Relaxed structures: Ca2SnTe3

In Ca2SnTe3, a fraction x of the Sn atoms was replaced by Ge. Every composition used one cell of 12 atoms with 2 of these sites, and the atoms and the lattice relaxed.

Ca2SnTe3 (Immm), relaxed in HSE06 (our DFT code):
{"group": "Immm", "cell": {"a": 4.517, "b": 6.373, "c": 13.603}, "sites": [["Ca", "4i", 0, 0, 0.3342], ["Sn", "2a", 0, 0, 0], ["Te", "2d", 0, 0.5, 0], ["Te", "4j", 0, 0.5, 0.3331]]}

Ca2SnTe3 (Immm), relaxed in vdW-DF2 (VASP):
{"group": "Immm", "cell": {"a": 4.649, "b": 6.57, "c": 13.994}, "sites": [["Ca", "4i", 0, 0, 0.335], ["Sn", "2a", 0, 0, 0], ["Te", "2d", 0, 0.5, 0], ["Te", "4j", 0, 0.5, 0.3286]]}

Ca2SnTe3 (Immm), relaxed in PBE0 (our DFT code):
{"group": "Immm", "cell": {"a": 4.517, "b": 6.373, "c": 13.604}, "sites": [["Ca", "4i", 0, 0, 0.3342], ["Sn", "2a", 0, 0, 0], ["Te", "2d", 0, 0.5, 0], ["Te", "4j", 0, 0.5, 0.333]]}

Ca2SnTe3 (Immm), relaxed in LDA (CP2K):
{"group": "Immm", "cell": {"a": 4.419, "b": 6.244, "c": 13.325}, "sites": [["Ca", "4i", 0, 0, 0.3344], ["Sn", "2a", 0, 0, 0], ["Te", "2d", 0, 0.5, 0], ["Te", "4j", 0, 0.5, 0.3323]]}

Ca4SnGeTe6 (C2/m), relaxed in PBEsol (our DFT code):
{"group": "C2/m", "cell": {"a": 7.636, "b": 13.303, "c": 7.631, "beta": 109.31}, "sites": [["Ca", "4g", 0, 0.3357, 0], ["Ca", "4h", 0, 0.1693, 0.5], ["Ge", "2a", 0, 0, 0], ["Sn", "2d", 0, 0.5, 0.5], ["Te", "4i", 0.2407, 0, 0.7541], ["Te", "8j", 0.2409, 0.1622, 0.242]]}

Ca4SnGeTe6 (C2/m), relaxed in r2SCAN (our DFT code):
{"group": "C2/m", "cell": {"a": 7.742, "b": 13.479, "c": 7.738, "beta": 109.26}, "sites": [["Ca", "4g", 0, 0.3352, 0], ["Ca", "4h", 0, 0.1682, 0.5], ["Ge", "2a", 0, 0, 0], ["Sn", "2d", 0, 0.5, 0.5], ["Te", "4i", 0.2423, 0, 0.7545], ["Te", "8j", 0.2421, 0.1627, 0.2432]]}

Ca4SnGeTe6 (C2/m), relaxed in vdW-DF2 (VASP):
{"group": "C2/m", "cell": {"a": 7.975, "b": 13.864, "c": 7.973, "beta": 109.27}, "sites": [["Ca", "4g", 0, 0.3358, 0], ["Ca", "4h", 0, 0.1664, 0.5], ["Ge", "2a", 0, 0, 0], ["Sn", "2d", 0, 0.5, 0.5], ["Te", "4i", 0.2436, 0, 0.7546], ["Te", "8j", 0.2437, 0.1674, 0.2449]]}

Ca4SnGeTe6 (C2/m), relaxed in PBE0 (our DFT code):
{"group": "C2/m", "cell": {"a": 7.731, "b": 13.463, "c": 7.727, "beta": 109.23}, "sites": [["Ca", "4g", 0, 0.3353, 0], ["Ca", "4h", 0, 0.1684, 0.5], ["Ge", "2a", 0, 0, 0], ["Sn", "2d", 0, 0.5, 0.5], ["Te", "4i", 0.2419, 0, 0.7546], ["Te", "8j", 0.2417, 0.1622, 0.2429]]}

Ca4SnGeTe6 (C2/m), relaxed in LDA (CP2K):
{"group": "C2/m", "cell": {"a": 7.576, "b": 13.194, "c": 7.572, "beta": 109.31}, "sites": [["Ca", "4g", 0, 0.3357, 0], ["Ca", "4h", 0, 0.1686, 0.5], ["Ge", "2a", 0, 0, 0], ["Sn", "2d", 0, 0.5, 0.5], ["Te", "4i", 0.2418, 0, 0.7539], ["Te", "8j", 0.2418, 0.1631, 0.2428]]}

Ca2GeTe3 (Immm), relaxed in HSE06 (our DFT code):
{"group": "Immm", "cell": {"a": 4.424, "b": 6.242, "c": 13.339}, "sites": [["Ca", "4i", 0, 0, 0.3323], ["Ge", "2a", 0, 0, 0], ["Te", "2d", 0, 0.5, 0], ["Te", "4j", 0, 0.5, 0.3427]]}

Ca2GeTe3 (Immm), relaxed in PBEsol (our DFT code):
{"group": "Immm", "cell": {"a": 4.364, "b": 6.166, "c": 13.185}, "sites": [["Ca", "4i", 0, 0, 0.3318], ["Ge", "2a", 0, 0, 0], ["Te", "2d", 0, 0.5, 0], ["Te", "4j", 0, 0.5, 0.3429]]}

Ca2GeTe3 (Immm), relaxed in r2SCAN (our DFT code):
{"group": "Immm", "cell": {"a": 4.429, "b": 6.254, "c": 13.354}, "sites": [["Ca", "4i", 0, 0, 0.3324], ["Ge", "2a", 0, 0, 0], ["Te", "2d", 0, 0.5, 0], ["Te", "4j", 0, 0.5, 0.342]]}

Ca2GeTe3 (Immm), relaxed in PBE0 (our DFT code):
{"group": "Immm", "cell": {"a": 4.424, "b": 6.242, "c": 13.339}, "sites": [["Ca", "4i", 0, 0, 0.3323], ["Ge", "2a", 0, 0, 0], ["Te", "2d", 0, 0.5, 0], ["Te", "4j", 0, 0.5, 0.3426]]}

Ca2GeTe3 (Immm), relaxed in LDA (CP2K):
{"group": "Immm", "cell": {"a": 4.333, "b": 6.122, "c": 13.08}, "sites": [["Ca", "4i", 0, 0, 0.3323], ["Ge", "2a", 0, 0, 0], ["Te", "2d", 0, 0.5, 0], ["Te", "4j", 0, 0.5, 0.3415]]}
